Relaxed structures: YSc2S3

In YSc2S3, every Y atom was replaced by La or Lu. Each began in the structure of YSc2S3, and the atoms and the lattice relaxed within its symmetry.

YSc2S3 (P-3m1), relaxed in LDA (VASP):
{"group": "P-3m1", "cell": {"a": 3.684, "c": 9.049}, "sites": [["S", "1b", 0, 0, 0.5], ["S", "2d", "1/3", "2/3", 0.8178], ["Sc", "2d", "1/3", "2/3", 0.3401], ["Y", "1a", 0, 0, 0]]}

YSc2S3 (P-3m1), relaxed in r2SCAN+SOC (our DFT code):
{"group": "P-3m1", "cell": {"a": 3.758, "c": 9.224}, "sites": [["S", "1b", 0, 0, 0.5], ["S", "2d", "1/3", "2/3", 0.8185], ["Sc", "2d", "1/3", "2/3", 0.3395], ["Y", "1a", 0, 0, 0]]}

YSc2S3 (P-3m1), relaxed in MS1 (VASP):
{"group": "P-3m1", "cell": {"a": 3.769, "c": 9.282}, "sites": [["S", "1b", 0, 0, 0.5], ["S", "2d", "1/3", "2/3", 0.8189], ["Sc", "2d", "1/3", "2/3", 0.3381], ["Y", "1a", 0, 0, 0]]}

YSc2S3 (P-3m1), relaxed in HSE06 (our DFT code):
{"group": "P-3m1", "cell": {"a": 3.742, "c": 9.177}, "sites": [["S", "1b", 0, 0, 0.5], ["S", "2d", "1/3", "2/3", 0.818], ["Sc", "2d", "1/3", "2/3", 0.3399], ["Y", "1a", 0, 0, 0]]}

LaSc2S3 (P-3m1), relaxed in PBEsol (our DFT code):
{"group": "P-3m1", "cell": {"a": 3.745, "c": 9.533}, "sites": [["La", "1a", 0, 0, 0], ["S", "1b", 0, 0, 0.5], ["S", "2d", "1/3", "2/3", 0.8006], ["Sc", "2d", "1/3", "2/3", 0.3443]]}

LaSc2S3 (P-3m1), relaxed in LDA (VASP):
{"group": "P-3m1", "cell": {"a": 3.717, "c": 9.469}, "sites": [["La", "1a", 0, 0, 0], ["S", "1b", 0, 0, 0.5], ["S", "2d", "1/3", "2/3", 0.8002], ["Sc", "2d", "1/3", "2/3", 0.3452]]}

LuSc2S3 (P-3m1), relaxed in PBEsol (our DFT code):
{"group": "P-3m1", "cell": {"a": 3.682, "c": 9.003}, "sites": [["Lu", "1a", 0, 0, 0], ["S", "1b", 0, 0, 0.5], ["S", "2d", "1/3", "2/3", 0.8258], ["Sc", "2d", "1/3", "2/3", 0.3385]]}

LuSc2S3 (P-3m1), relaxed in LDA (VASP):
{"group": "P-3m1", "cell": {"a": 3.654, "c": 8.936}, "sites": [["Lu", "1a", 0, 0, 0], ["S", "1b", 0, 0, 0.5], ["S", "2d", "1/3", "2/3", 0.8255], ["Sc", "2d", "1/3", "2/3", 0.3385]]}

LuSc2S3 (P-3m1), relaxed in r2SCAN+SOC (our DFT code):
{"group": "P-3m1", "cell": {"a": 3.725, "c": 9.096}, "sites": [["Lu", "1a", 0, 0, 0], ["S", "1b", 0, 0, 0.5], ["S", "2d", "1/3", "2/3", 0.827], ["Sc", "2d", "1/3", "2/3", 0.3387]]}

LuSc2S3 (P-3m1), relaxed in MS1 (VASP):
{"group": "P-3m1", "cell": {"a": 3.728, "c": 9.195}, "sites": [["Lu", "1a", 0, 0, 0], ["S", "1b", 0, 0, 0.5], ["S", "2d", "1/3", "2/3", 0.8274], ["Sc", "2d", "1/3", "2/3", 0.3385]]}

LuSc2S3 (P-3m1), relaxed in HSE06 (our DFT code):
{"group": "P-3m1", "cell": {"a": 3.726, "c": 9.041}, "sites": [["Lu", "1a", 0, 0, 0], ["S", "1b", 0, 0, 0.5], ["S", "2d", "1/3", "2/3", 0.8248], ["Sc", "2d", "1/3", "2/3", 0.3412]]}
